Relaxed structures: Pd3S2

Films of Pd3S2 with (10-11) faces were cut to different thicknesses. Each has the bulk's composition, and bare surfaces. The in-plane lattice was held at the bulk's, and all atoms relaxed.

Pd3S2 (R32), relaxed in r2SCAN:
{"group": "R32", "cell": {"a": 6.173, "c": 7.808}, "sites": [["Pd", "9d", 0, 0.7423, 0], ["S", "6c", 0, 0, 0.2412]]}

Pd3S2 (R32), relaxed in PBEsol:
{"group": "R32", "cell": {"a": 6.1, "c": 7.746}, "sites": [["Pd", "9d", 0, 0.7415, 0], ["S", "6c", 0, 0, 0.2419]]}

The (10-11) surface of Pd3S2 (R32), 4.4 Å film, relaxed in r2SCAN:
5
Lattice="4.4131 0.0056 0 -0.1018 4.4119 0 0 0 15.2558" pbc="T T F"
Pd 4.353 1.25 6.518
S 0.83 3.439 6.596
Pd 3.082 3.373 7.628
Pd 1.031 0.179 8.738
S 3.204 1.122 8.66

The (10-11) surface of Pd3S2 (R32), 4.4 Å film, relaxed in PBEsol:
5
Lattice="4.3668 -0.0002 0 -0.1064 4.3655 0 0 0 15.2558" pbc="T T F"
Pd 4.314 1.226 6.525
S 0.821 3.401 6.6
Pd 3.039 3.327 7.628
Pd 1.014 0.185 8.731
S 3.167 1.111 8.656

The (10-11) surface of Pd3S2 (R32), 8.7 Å film, relaxed in r2SCAN:
10
Lattice="4.4131 0.0056 0 -0.1018 4.4119 0 0 0 19.6198" pbc="T T F"
S 0.851 3.472 6.546
Pd 0.028 1.265 6.591
Pd 3.071 3.402 7.582
S 3.134 1.179 8.631
Pd 0.992 0.052 8.809
Pd 4.119 1.313 10.81
S 0.78 3.475 10.989
Pd 3.004 3.467 12.037
Pd 0.942 0.373 13.029
S 3.129 1.249 13.074

The (10-11) surface of Pd3S2 (R32), 8.7 Å film, relaxed in PBEsol:
10
Lattice="4.3668 -0.0002 0 -0.1064 4.3655 0 0 0 19.6198" pbc="T T F"
Pd 0.033 1.243 6.612
S 0.848 3.428 6.578
Pd 3.033 3.352 7.598
S 3.101 1.164 8.649
Pd 0.983 0.053 8.816
Pd 4.077 1.295 10.803
S 0.769 3.44 10.971
Pd 2.959 3.425 12.022
Pd 0.923 0.375 13.008
S 3.088 1.242 13.042

The (10-11) surface of Pd3S2 (R32), 13.1 Å film, relaxed in r2SCAN:
15
Lattice="4.4131 0.0056 0 -0.1018 4.4119 0 0 0 23.9837" pbc="T T F"
S 0.864 3.495 6.519
Pd 0.035 1.285 6.561
Pd 3.086 3.418 7.553
S 3.16 1.195 8.626
Pd 1.008 0.071 8.777
Pd 4.167 1.292 10.851
S 0.763 3.489 10.95
Pd 2.958 3.46 11.992
S 3.04 1.267 13.034
Pd 0.863 0.204 13.133
Pd 4.03 1.434 15.206
S 0.689 3.607 15.358
Pd 2.913 3.587 16.431
Pd 0.855 0.485 17.423
S 3.044 1.367 17.465

The (10-11) surface of Pd3S2 (R32), 13.1 Å film, relaxed in PBEsol:
15
Lattice="4.3668 -0.0002 0 -0.1064 4.3655 0 0 0 23.9837" pbc="T T F"
Pd 0.047 1.26 6.606
S 0.865 3.447 6.573
Pd 3.053 3.363 7.594
S 3.131 1.176 8.667
Pd 1.003 0.066 8.81
Pd 4.123 1.275 10.861
S 0.757 3.446 10.957
Pd 2.919 3.416 11.992
S 3.002 1.256 13.027
Pd 0.855 0.203 13.123
Pd 3.983 1.419 15.174
S 0.674 3.574 15.317
Pd 2.863 3.549 16.39
Pd 0.833 0.492 17.378
S 3 1.364 17.411

The (10-11) surface of Pd3S2 (R32), 17.5 Å film, relaxed in r2SCAN:
20
Lattice="4.4131 0.0056 0 -0.1018 4.4119 0 0 0 28.3477" pbc="T T F"
Pd 0.043 1.295 6.539
S 0.869 3.506 6.497
Pd 3.09 3.428 7.53
S 3.165 1.207 8.603
Pd 1.01 0.081 8.752
Pd 4.177 1.302 10.824
S 0.773 3.503 10.924
Pd 2.966 3.462 11.961
S 3.058 1.274 13.029
Pd 0.872 0.213 13.103
Pd 4.068 1.406 15.244
S 0.662 3.612 15.319
Pd 2.853 3.573 16.387
S 2.946 1.381 17.424
Pd 0.765 0.319 17.523
Pd 3.933 1.541 19.596
S 0.593 3.717 19.745
Pd 2.816 3.696 20.817
Pd 0.758 0.598 21.809
S 2.947 1.478 21.851

The (10-11) surface of Pd3S2 (R32), 17.5 Å film, relaxed in PBEsol:
20
Lattice="4.3668 -0.0002 0 -0.1064 4.3655 0 0 0 28.3477" pbc="T T F"
Pd 0.062 1.262 6.607
S 0.877 3.449 6.576
Pd 3.064 3.367 7.595
S 3.142 1.181 8.667
Pd 1.012 0.071 8.808
Pd 4.14 1.277 10.858
S 0.772 3.453 10.954
Pd 2.933 3.413 11.986
S 3.024 1.257 13.044
Pd 0.869 0.206 13.118
Pd 4.02 1.393 15.23
S 0.651 3.573 15.303
Pd 2.81 3.534 16.362
S 2.902 1.375 17.393
Pd 0.751 0.323 17.49
Pd 3.881 1.532 19.539
S 0.572 3.689 19.68
Pd 2.76 3.664 20.753
Pd 0.729 0.611 21.741
S 2.895 1.479 21.772
